Relaxed structures: MoRuN2

In MoRuN2 at 10 GPa, every Mo atom was replaced by Zr, Ta or W. Each began in the structure of MoRuN2, and the atoms and the lattice relaxed at 10 GPa within its symmetry.

ZrRuN2 (P3m1), at 10 GPa, relaxed in r2SCAN:
{"group": "P3m1", "cell": {"a": 3.065, "c": 10.931}, "sites": [["N", "1b", "1/3", "2/3", 0.0925], ["N", "1b", "1/3", "2/3", 0.356], ["N", "1c", "2/3", "1/3", 0.6251], ["N", "1c", "2/3", "1/3", 0.8795], ["Ru", "1a", 0, 0, 0.0156], ["Ru", "1a", 0, 0, 0.2641], ["Zr", "1a", 0, 0, 0.5], ["Zr", "1a", 0, 0, 0.7673]]}

ZrRuN2 (P3m1), at 10 GPa, relaxed in PBEsol:
{"group": "P3m1", "cell": {"a": 3.023, "c": 10.919}, "sites": [["N", "1b", "1/3", "2/3", 0.095], ["N", "1b", "1/3", "2/3", 0.3538], ["N", "1c", "2/3", "1/3", 0.6273], ["N", "1c", "2/3", "1/3", 0.8826], ["Ru", "1a", 0, 0, 0.0151], ["Ru", "1a", 0, 0, 0.26], ["Zr", "1a", 0, 0, 0.4999], ["Zr", "1a", 0, 0, 0.7664]]}

TaRuN2 (P3m1), at 10 GPa, relaxed in r2SCAN:
{"group": "P3m1", "cell": {"a": 2.924, "c": 11.124}, "sites": [["N", "1b", "1/3", "2/3", 0.108], ["N", "1b", "1/3", "2/3", 0.3902], ["N", "1c", "2/3", "1/3", 0.6274], ["N", "1c", "2/3", "1/3", 0.87], ["Ru", "1a", 0, 0, 0.0108], ["Ru", "1a", 0, 0, 0.2393], ["Ta", "1a", 0, 0, 0.4969], ["Ta", "1a", 0, 0, 0.7573]]}

TaRuN2 (P3m1), at 10 GPa, relaxed in PBEsol:
{"group": "P3m1", "cell": {"a": 2.895, "c": 11.081}, "sites": [["N", "1b", "1/3", "2/3", 0.1105], ["N", "1b", "1/3", "2/3", 0.3852], ["N", "1c", "2/3", "1/3", 0.628], ["N", "1c", "2/3", "1/3", 0.8714], ["Ru", "1a", 0, 0, 0.0104], ["Ru", "1a", 0, 0, 0.2412], ["Ta", "1a", 0, 0, 0.4965], ["Ta", "1a", 0, 0, 0.7569]]}

WRuN2 (P3m1), at 10 GPa, relaxed in r2SCAN:
{"group": "P3m1", "cell": {"a": 2.856, "c": 11.255}, "sites": [["N", "1b", "1/3", "2/3", 0.1093], ["N", "1b", "1/3", "2/3", 0.3868], ["N", "1c", "2/3", "1/3", 0.6346], ["N", "1c", "2/3", "1/3", 0.8638], ["Ru", "1a", 0, 0, 0.0152], ["Ru", "1a", 0, 0, 0.2423], ["W", "1a", 0, 0, 0.4958], ["W", "1a", 0, 0, 0.7523]]}

WRuN2 (P3m1), at 10 GPa, relaxed in PBEsol:
{"group": "P3m1", "cell": {"a": 2.832, "c": 11.222}, "sites": [["N", "1b", "1/3", "2/3", 0.1136], ["N", "1b", "1/3", "2/3", 0.3855], ["N", "1c", "2/3", "1/3", 0.6336], ["N", "1c", "2/3", "1/3", 0.864], ["Ru", "1a", 0, 0, 0.0134], ["Ru", "1a", 0, 0, 0.2424], ["W", "1a", 0, 0, 0.4957], ["W", "1a", 0, 0, 0.7518]]}
